Relaxed structures: Zn4SeTe3

In Zn4SeTe3, a fraction x of the Te atoms was replaced by S. Every composition used one cell of 16 atoms with 6 of these sites, and the atoms and the lattice relaxed.

Zn4SeTe3 (Cm), relaxed in PBE (GPAW):
{"group": "Cm", "cell": {"a": 7.423, "b": 4.289, "c": 14.191, "beta": 100.07}, "sites": [["Se", "2a", 0.4377, 0, 0.3131], ["Te", "2a", 0.1851, 0, 0.5555], ["Te", "2a", 0.1896, 0.5, 0.0689], ["Te", "2a", 0.4374, 0.5, 0.8121], ["Zn", "2a", 0.1215, 0, 0.3645], ["Zn", "2a", 0.1262, 0.5, 0.8786], ["Zn", "2a", 0.3739, 0.5, 0.6218], ["Zn", "2a", 0.3785, 0, 0.1354]]}

Zn4SeTe3 (Cm), relaxed in r2SCAN (GPAW):
{"group": "Cm", "cell": {"a": 7.34, "b": 4.241, "c": 14.033, "beta": 100.07}, "sites": [["Se", "2a", 0.0623, 0.5, 0.6869], ["Te", "2a", 0.0627, 0, 0.1879], ["Te", "2a", 0.3103, 0, 0.9309], ["Te", "2a", 0.3149, 0.5, 0.4447], ["Zn", "2a", 0.1215, 0.5, 0.8644], ["Zn", "2a", 0.1261, 0, 0.3783], ["Zn", "2a", 0.3738, 0, 0.1213], ["Zn", "2a", 0.3785, 0.5, 0.6357]]}

Zn8Se2Te3S3 (Pm), relaxed in r2SCAN (GPAW):
{"group": "Pm", "cell": {"a": 6.994, "b": 4.055, "c": 13.42, "beta": 100.32}, "sites": [["S", "1a", 0.0628, 0, 0.1868], ["S", "1a", 0.3054, 0, 0.9341], ["S", "1a", 0.8179, 0, 0.4406], ["Se", "1a", 0.5644, 0, 0.6883], ["Se", "1b", 0.0617, 0.5, 0.687], ["Te", "1b", 0.3091, 0.5, 0.4372], ["Te", "1b", 0.563, 0.5, 0.1882], ["Te", "1b", 0.8164, 0.5, 0.9377], ["Zn", "1a", 0.1014, 0, 0.3654], ["Zn", "1a", 0.3507, 0, 0.1155], ["Zn", "1a", 0.6009, 0, 0.8744], ["Zn", "1a", 0.8776, 0, 0.6213], ["Zn", "1b", 0.1433, 0.5, 0.8725], ["Zn", "1b", 0.3762, 0.5, 0.6324], ["Zn", "1b", 0.6495, 0.5, 0.386], ["Zn", "1b", 0.8997, 0.5, 0.1326]]}

Zn4SeS3 (Cm), relaxed in PBE (GPAW):
{"group": "Cm", "cell": {"a": 6.748, "b": 3.898, "c": 12.933, "beta": 100.03}, "sites": [["S", "2a", 0.1859, 0.5, 0.0576], ["S", "2a", 0.1893, 0, 0.568], ["S", "2a", 0.4376, 0.5, 0.8128], ["Se", "2a", 0.4371, 0, 0.3112], ["Zn", "2a", 0.1241, 0.5, 0.8724], ["Zn", "2a", 0.1279, 0, 0.3836], ["Zn", "2a", 0.3723, 0, 0.1169], ["Zn", "2a", 0.3759, 0.5, 0.6276]]}

Zn4SeS3 (Cm), relaxed in r2SCAN (GPAW):
{"group": "Cm", "cell": {"a": 6.67, "b": 3.852, "c": 12.781, "beta": 100.03}, "sites": [["S", "2a", 0.0626, 0, 0.1872], ["S", "2a", 0.3105, 0.5, 0.432], ["S", "2a", 0.3142, 0, 0.9423], ["Se", "2a", 0.0628, 0.5, 0.6888], ["Zn", "2a", 0.124, 0, 0.3725], ["Zn", "2a", 0.1278, 0.5, 0.8831], ["Zn", "2a", 0.372, 0.5, 0.6165], ["Zn", "2a", 0.3761, 0, 0.1276]]}
